Relaxed structures: InGa4BP6

In InGa4BP6, a fraction x of the Ga atoms was replaced by Al. Every composition used one cell of 12 atoms with 4 of these sites, and the atoms and the lattice relaxed.

InGa4BP6 (Cm), relaxed in PBEsol (VASP):
{"group": "Cm", "cell": {"a": 19.779, "b": 3.788, "c": 6.589, "beta": 109.44}, "sites": [["B", "2a", 0.1669, 0, 0.8228], ["Ga", "2a", 0.0043, 0.5, 0.5124], ["Ga", "2a", 0.1677, 0.5, 0.3372], ["Ga", "2a", 0.3278, 0, 0.6651], ["Ga", "2a", 0.3289, 0.5, 0.1624], ["In", "2a", 0.0017, 0, 0.9895], ["P", "2a", 0.0451, 0.5, 0.2275], ["P", "2a", 0.0595, 0, 0.7101], ["P", "2a", 0.2004, 0.5, 0.006], ["P", "2a", 0.2036, 0, 0.5673], ["P", "2a", 0.3696, 0.5, 0.8689], ["P", "2a", 0.3745, 0, 0.3807]]}

InGa4BP6 (Cm), relaxed in r2SCAN (VASP):
{"group": "Cm", "cell": {"a": 19.84, "b": 3.806, "c": 6.616, "beta": 109.43}, "sites": [["B", "2a", 0.1664, 0, 0.821], ["Ga", "2a", 0.0044, 0.5, 0.5112], ["Ga", "2a", 0.1677, 0.5, 0.3377], ["Ga", "2a", 0.3281, 0, 0.6658], ["Ga", "2a", 0.329, 0.5, 0.1626], ["In", "2a", 0.0018, 0, 0.9907], ["P", "2a", 0.0452, 0.5, 0.2274], ["P", "2a", 0.0589, 0, 0.7097], ["P", "2a", 0.2007, 0.5, 0.0077], ["P", "2a", 0.2039, 0, 0.5665], ["P", "2a", 0.3695, 0.5, 0.8692], ["P", "2a", 0.3745, 0, 0.3804]]}

InAlGa3BP6 (Cm), relaxed in PBEsol (VASP):
{"group": "Cm", "cell": {"a": 19.838, "b": 3.787, "c": 6.581, "beta": 109.33}, "sites": [["Al", "2a", 0.0037, 0.5, 0.5123], ["B", "2a", 0.1675, 0, 0.8249], ["Ga", "2a", 0.1675, 0.5, 0.3374], ["Ga", "2a", 0.3273, 0, 0.6655], ["Ga", "2a", 0.3287, 0.5, 0.1622], ["In", "2a", 0.0017, 0, 0.9873], ["P", "2a", 0.045, 0.5, 0.2268], ["P", "2a", 0.0604, 0, 0.7085], ["P", "2a", 0.2009, 0.5, 0.0074], ["P", "2a", 0.2036, 0, 0.5681], ["P", "2a", 0.3697, 0.5, 0.8691], ["P", "2a", 0.374, 0, 0.3807]]}

InAlGa3BP6 (Cm), relaxed in r2SCAN (VASP):
{"group": "Cm", "cell": {"a": 19.876, "b": 3.804, "c": 6.606, "beta": 109.36}, "sites": [["Al", "2a", 0.004, 0.5, 0.5112], ["B", "2a", 0.1669, 0, 0.8226], ["Ga", "2a", 0.1676, 0.5, 0.3377], ["Ga", "2a", 0.3278, 0, 0.6661], ["Ga", "2a", 0.3288, 0.5, 0.1627], ["In", "2a", 0.0018, 0, 0.989], ["P", "2a", 0.0451, 0.5, 0.2271], ["P", "2a", 0.0593, 0, 0.7077], ["P", "2a", 0.2011, 0.5, 0.0087], ["P", "2a", 0.2039, 0, 0.5669], ["P", "2a", 0.3696, 0.5, 0.8695], ["P", "2a", 0.3743, 0, 0.3809]]}

InAl2Ga2BP6 (Cm), relaxed in PBEsol (VASP):
{"group": "Cm", "cell": {"a": 19.839, "b": 3.794, "c": 6.592, "beta": 109.25}, "sites": [["Al", "2a", 0.0038, 0.5, 0.4961], ["Al", "2a", 0.328, 0, 0.9913], ["B", "2a", 0.1669, 0, 0.5089], ["Ga", "2a", 0.1678, 0.5, 0.9969], ["Ga", "2a", 0.3283, 0.5, 0.496], ["In", "2a", 0.0019, 0, 0.0154], ["P", "2a", 0.0453, 0.5, 0.8633], ["P", "2a", 0.0598, 0, 0.4108], ["P", "2a", 0.2006, 0.5, 0.3935], ["P", "2a", 0.2036, 0, 0.8374], ["P", "2a", 0.3698, 0.5, 0.8705], ["P", "2a", 0.3741, 0, 0.3698]]}

InAl2Ga2BP6 (Cm), relaxed in r2SCAN (VASP):
{"group": "Cm", "cell": {"a": 19.876, "b": 3.81, "c": 6.614, "beta": 109.33}, "sites": [["Al", "2a", 0.004, 0.5, 0.4975], ["Al", "2a", 0.3284, 0, 0.9911], ["B", "2a", 0.1664, 0, 0.5101], ["Ga", "2a", 0.1678, 0.5, 0.9967], ["Ga", "2a", 0.3286, 0.5, 0.4958], ["In", "2a", 0.0019, 0, 0.014], ["P", "2a", 0.0453, 0.5, 0.8631], ["P", "2a", 0.0589, 0, 0.4099], ["P", "2a", 0.2008, 0.5, 0.3926], ["P", "2a", 0.2041, 0, 0.8395], ["P", "2a", 0.3695, 0.5, 0.8704], ["P", "2a", 0.3743, 0, 0.3692]]}

InAl3GaBP6 (Cm), relaxed in HSE06 (VASP):
{"group": "Cm", "cell": {"a": 19.864, "b": 3.797, "c": 6.626, "beta": 109.33}, "sites": [["Al", "2a", 0.1711, 0, 0.8372], ["Al", "2a", 0.3323, 0, 0.6633], ["Al", "2a", 0.4958, 0, 0.4888], ["B", "2a", 0.3333, 0.5, 0.1772], ["Ga", "2a", 0.1723, 0.5, 0.3334], ["In", "2a", 0.4978, 0.5, 0.0107], ["P", "2a", 0.1255, 0.5, 0.6188], ["P", "2a", 0.13, 0, 0.1293], ["P", "2a", 0.2968, 0.5, 0.4331], ["P", "2a", 0.2995, 0, 0.9939], ["P", "2a", 0.4407, 0.5, 0.2919], ["P", "2a", 0.4547, 0, 0.7723]]}

InAl3GaBP6 (Cm), relaxed in PBEsol (VASP):
{"group": "Cm", "cell": {"a": 19.837, "b": 3.79, "c": 6.615, "beta": 109.31}, "sites": [["Al", "2a", 0.0037, 0.5, 0.5118], ["Al", "2a", 0.1679, 0.5, 0.3361], ["Al", "2a", 0.3288, 0.5, 0.1633], ["B", "2a", 0.1671, 0, 0.8233], ["Ga", "2a", 0.3274, 0, 0.6671], ["In", "2a", 0.0022, 0, 0.9877], ["P", "2a", 0.0451, 0.5, 0.2274], ["P", "2a", 0.0599, 0, 0.7078], ["P", "2a", 0.2003, 0.5, 0.0046], ["P", "2a", 0.2033, 0, 0.5678], ["P", "2a", 0.37, 0.5, 0.8705], ["P", "2a", 0.3742, 0, 0.3826]]}

InAl3GaBP6 (Cm), relaxed in r2SCAN (VASP):
{"group": "Cm", "cell": {"a": 19.874, "b": 3.806, "c": 6.629, "beta": 109.36}, "sites": [["Al", "2a", 0.0041, 0.5, 0.5109], ["Al", "2a", 0.1677, 0.5, 0.3367], ["Al", "2a", 0.329, 0.5, 0.1635], ["B", "2a", 0.1666, 0, 0.8218], ["Ga", "2a", 0.3278, 0, 0.6668], ["In", "2a", 0.002, 0, 0.9892], ["P", "2a", 0.0453, 0.5, 0.2278], ["P", "2a", 0.059, 0, 0.7074], ["P", "2a", 0.2008, 0.5, 0.0076], ["P", "2a", 0.2034, 0, 0.5661], ["P", "2a", 0.3697, 0.5, 0.8706], ["P", "2a", 0.3745, 0, 0.3814]]}

InAl4BP6 (Cm), relaxed in PBEsol (VASP):
{"group": "Cm", "cell": {"a": 19.864, "b": 3.797, "c": 6.626, "beta": 109.46}, "sites": [["Al", "2a", 0.0038, 0.5, 0.5114], ["Al", "2a", 0.1682, 0.5, 0.3373], ["Al", "2a", 0.3281, 0, 0.666], ["Al", "2a", 0.3285, 0.5, 0.1614], ["B", "2a", 0.1665, 0, 0.8234], ["In", "2a", 0.0024, 0, 0.9893], ["P", "2a", 0.0454, 0.5, 0.2282], ["P", "2a", 0.0594, 0, 0.7084], ["P", "2a", 0.2, 0.5, 0.0049], ["P", "2a", 0.2033, 0, 0.5693], ["P", "2a", 0.3701, 0.5, 0.8703], ["P", "2a", 0.3742, 0, 0.3802]]}
